Relaxed structures: Ta5WC6

One point defect at a time was put into Ta5WC6: C vacancy (next to 6 Ta); Ta vacancy (site 2 of 3); Ta vacancy (site 3 of 3). The perfect cell has 36 atoms. Its lattice was held, and the atoms relaxed.

Ta5WC6 (C2/m), relaxed in r2SCAN+SOC:
{"group": "C2/m", "cell": {"a": 10.415, "b": 3.141, "c": 8.892, "beta": 115.2}, "sites": [["C", "4i", 0.0009, 0.5, 0.2509], ["C", "4i", 0.1663, 0, 0.583], ["C", "4i", 0.168, 0, 0.0842], ["Ta", "2b", 0, 0.5, 0], ["Ta", "4i", 0.1643, 0, 0.3346], ["Ta", "4i", 0.1649, 0, 0.8298], ["W", "2d", 0, 0.5, 0.5]]}

A neutral C vacancy (next to 6 Ta) in Ta5WC6 (C2/m), 36-atom cell, relaxed in r2SCAN:
35
Lattice="5.2094 -4.7133 -0.0001 5.2094 4.7133 -0.0001 -3.7888 0 8.0485" pbc="T T T"
Ta 5.185 0 0.057
C 6.643 -1.569 0.677
C 6.643 1.569 0.677
Ta 2.876 -1.603 1.381
Ta 8.051 0 1.363
Ta 2.876 1.603 1.381
C 4.256 -3.141 2.019
C 4.271 0 2.011
C 4.256 3.141 2.019
Ta 5.639 -1.572 2.693
Ta 0.443 0 2.728
Ta 5.639 1.572 2.693
C 1.882 -1.57 3.348
C 1.882 1.57 3.348
C 7.101 0 3.352
W 3.288 -3.111 4.031
W 3.336 0 3.953
W 3.288 3.111 4.031
C 4.739 -1.552 4.698
C -0.493 0 4.686
C 4.739 1.552 4.698
Ta 0.976 -1.581 5.36
Ta 6.237 0 5.376
Ta 0.976 1.581 5.36
C 2.377 -3.138 6.041
C 2.364 0 6.021
C 2.377 3.138 6.041
Ta 3.781 -1.577 6.675
Ta -1.388 0 6.658
Ta 3.781 1.577 6.675
C 0 -1.578 7.372
C 5.201 0 7.37
C 0 1.578 7.372
Ta 1.398 -3.107 8.025
Ta 1.398 3.107 8.025

A neutral C vacancy (next to 6 Ta) in Ta5WC6 (C2/m), 36-atom cell, relaxed in PBEsol:
35
Lattice="5.1829 -4.6907 0.0012 5.1829 4.6907 0.0012 -3.7676 0 8.0069" pbc="T T T"
Ta 5.164 0 0.041
C 6.609 -1.563 0.674
C 6.609 1.563 0.674
Ta 8.015 0 1.346
Ta 2.867 -1.597 1.375
Ta 2.867 1.597 1.375
C 4.237 -3.125 2.012
C 4.253 0 2.012
C 4.237 3.125 2.012
Ta 5.635 -1.572 2.675
Ta 0.435 0 2.72
Ta 5.635 1.572 2.675
C 1.881 -1.563 3.335
C 7.075 0 3.34
C 1.881 1.563 3.335
W 3.294 0 3.946
W 3.285 -3.101 4.01
W 3.285 3.101 4.01
C 4.704 -1.543 4.67
C -0.494 0 4.661
C 4.704 1.543 4.67
Ta 0.963 -1.572 5.333
Ta 0.963 1.572 5.333
Ta 6.178 0 5.352
C 2.364 -3.126 6.004
C 2.357 0 5.99
C 2.364 3.126 6.004
Ta -1.379 0 6.621
Ta 3.762 -1.572 6.657
Ta 3.762 1.572 6.657
C 0 -1.568 7.338
C 5.177 0 7.335
C 0 1.568 7.338
Ta 1.387 -3.087 7.984
Ta 1.387 3.087 7.984

A neutral Ta vacancy (site 2 of 3) in Ta5WC6 (C2/m), 36-atom cell, relaxed in r2SCAN:
35
Lattice="5.2094 -4.7133 -0.0001 5.2094 4.7133 -0.0001 -3.7888 0 8.0485" pbc="T T T"
Ta 5.274 -3.142 0.033
Ta 5.102 0.059 0.057
Ta 5.102 3.083 0.057
C 6.602 -1.531 0.659
C 1.392 -0.04 0.659
C 6.633 1.571 0.68
Ta 2.824 -1.504 1.37
Ta 8.033 -0.067 1.37
C 4.257 -3.142 2.032
C 4.275 -0.027 2.034
C 4.275 3.169 2.034
Ta 5.776 -1.651 2.683
Ta 0.566 0.08 2.683
Ta 5.569 1.571 2.658
C 1.963 1.571 3.269
C 1.914 -1.588 3.369
C 7.123 0.017 3.369
W 3.293 0.105 3.928
W 3.293 3.037 3.928
W 3.468 -3.142 4.108
C 4.716 -1.543 4.678
C -0.494 -0.028 4.678
C 4.734 1.571 4.705
Ta 0.955 -1.499 5.339
Ta 6.164 -0.072 5.339
Ta 0.976 1.571 5.328
C 2.354 -3.142 6.017
C 2.367 -0.001 6.032
C 2.367 3.143 6.032
Ta 3.764 1.571 6.684
Ta 3.79 -1.608 6.762
Ta -1.42 0.037 6.762
C -0.021 1.571 7.341
C -0.009 -1.582 7.379
C 5.2 0.011 7.379

A neutral Ta vacancy (site 2 of 3) in Ta5WC6 (C2/m), 36-atom cell, relaxed in PBEsol:
35
Lattice="5.1829 -4.6907 0.0012 5.1829 4.6907 0.0012 -3.7676 0 8.0069" pbc="T T T"
Ta 5.242 -3.127 0.037
Ta 5.09 0.052 0.044
Ta 5.09 3.075 0.044
C 6.58 -1.534 0.663
C 1.397 -0.03 0.662
C 6.599 1.564 0.678
Ta 2.818 -1.505 1.355
Ta 8.001 -0.058 1.356
C 4.239 -3.127 2.022
C 4.247 -0.017 2.024
C 4.247 3.144 2.024
Ta 5.56 1.564 2.648
Ta 5.741 -1.63 2.669
Ta 0.558 0.067 2.667
C 1.958 1.564 3.269
C 1.907 -1.582 3.352
C 7.09 0.019 3.353
W 3.284 0.078 3.925
W 3.284 3.049 3.925
W 3.414 -3.127 4.062
C 4.694 -1.541 4.654
C -0.489 -0.022 4.653
C 4.708 1.564 4.678
Ta 0.946 -1.51 5.324
Ta 6.129 -0.054 5.325
Ta 0.964 1.564 5.309
C 2.34 -3.127 5.989
C 2.354 0.001 6
C 2.354 3.126 6
Ta 3.766 -1.594 6.716
Ta -1.417 0.031 6.714
Ta 3.747 1.564 6.658
C -0.007 -1.573 7.342
C 5.176 0.01 7.343
C -0.023 1.564 7.316

A neutral Ta vacancy (site 3 of 3) in Ta5WC6 (C2/m), 36-atom cell, relaxed in r2SCAN:
{"group": "C2/m", "cell": {"a": 10.419, "b": 9.427, "c": 8.896, "beta": 115.21}, "sites": [["C", "4i", 0.0034, 0, 0.2481], ["C", "4i", 0.1623, 0.5, 0.5815], ["C", "4i", 0.167, 0.5, 0.0835], ["C", "8j", 0.0016, 0.3341, 0.2514], ["C", "8j", 0.1668, 0.1671, 0.5834], ["C", "8j", 0.1715, 0.1698, 0.0859], ["Ta", "4g", 0, 0.3257, 0], ["Ta", "4i", 0.1731, 0.5, 0.3373], ["Ta", "4i", 0.1739, 0.5, 0.8363], ["Ta", "8j", 0.1579, 0.1594, 0.8326], ["Ta", "8j", 0.1613, 0.1609, 0.3267], ["W", "2c", 0, 0, 0.5], ["W", "4h", 0, 0.3194, 0.5]]}

A neutral Ta vacancy (site 3 of 3) in Ta5WC6 (C2/m), 36-atom cell, relaxed in PBEsol:
{"group": "C2/m", "cell": {"a": 10.366, "b": 9.381, "c": 8.849, "beta": 115.19}, "sites": [["C", "4i", 0.0036, 0, 0.2489], ["C", "4i", 0.162, 0.5, 0.5813], ["C", "4i", 0.1674, 0.5, 0.0838], ["C", "8j", 0.0015, 0.334, 0.2516], ["C", "8j", 0.166, 0.1667, 0.5832], ["C", "8j", 0.1704, 0.1689, 0.0853], ["Ta", "4g", 0, 0.3268, 0], ["Ta", "4i", 0.1716, 0.5, 0.3359], ["Ta", "4i", 0.173, 0.5, 0.8365], ["Ta", "8j", 0.1584, 0.1603, 0.8328], ["Ta", "8j", 0.1634, 0.1621, 0.3279], ["W", "2c", 0, 0, 0.5], ["W", "4h", 0, 0.3229, 0.5]]}

A neutral Ta vacancy (site 3 of 3) in Ta5WC6 (C2/m), 36-atom cell, relaxed in r2SCAN+SOC:
{"group": "C2/m", "cell": {"a": 10.415, "b": 9.424, "c": 8.892, "beta": 115.2}, "sites": [["C", "4i", 0.0033, 0, 0.2476], ["C", "4i", 0.162, 0.5, 0.5814], ["C", "4i", 0.1669, 0.5, 0.0834], ["C", "8j", 0.0015, 0.3342, 0.2514], ["C", "8j", 0.1671, 0.1671, 0.5835], ["C", "8j", 0.1714, 0.1698, 0.0859], ["Ta", "4g", 0, 0.3258, 0], ["Ta", "4i", 0.1735, 0.5, 0.3375], ["Ta", "4i", 0.1738, 0.5, 0.8362], ["Ta", "8j", 0.158, 0.1593, 0.8326], ["Ta", "8j", 0.161, 0.1608, 0.3266], ["W", "2c", 0, 0, 0.5], ["W", "4h", 0, 0.3182, 0.5]]}
